Relaxed structures: MgO

A uniaxial stress strained MgO along [111]. Positive strain is tensile. The atoms and the rest of the lattice relaxed, so that the only stress is the imposed one.

MgO (Fm-3m), +1% uniaxial strain along [111], relaxed in PBEsol (VASP):
{"group": "R-3m", "cell": {"a": 2.972, "c": 7.364}, "sites": [["Mg", "3a", 0, 0, 0], ["O", "3b", 0, 0, 0.5]]}

MgO (Fm-3m), +2% uniaxial strain along [111], relaxed in PBEsol (VASP):
{"group": "R-3m", "cell": {"a": 2.969, "c": 7.437}, "sites": [["Mg", "3a", 0, 0, 0], ["O", "3b", 0, 0, 0.5]]}

MgO (Fm-3m), +3% uniaxial strain along [111], relaxed in PBEsol (VASP):
{"group": "R-3m", "cell": {"a": 2.965, "c": 7.51}, "sites": [["Mg", "3a", 0, 0, 0], ["O", "3b", 0, 0, 0.5]]}

MgO (Fm-3m), +3% uniaxial strain along [111], other dimensions held, relaxed in PBEsol (VASP):
{"group": "R-3m", "cell": {"a": 2.977, "c": 7.51}, "sites": [["Mg", "3a", 0, 0, 0], ["O", "3b", 0, 0, 0.5]]}
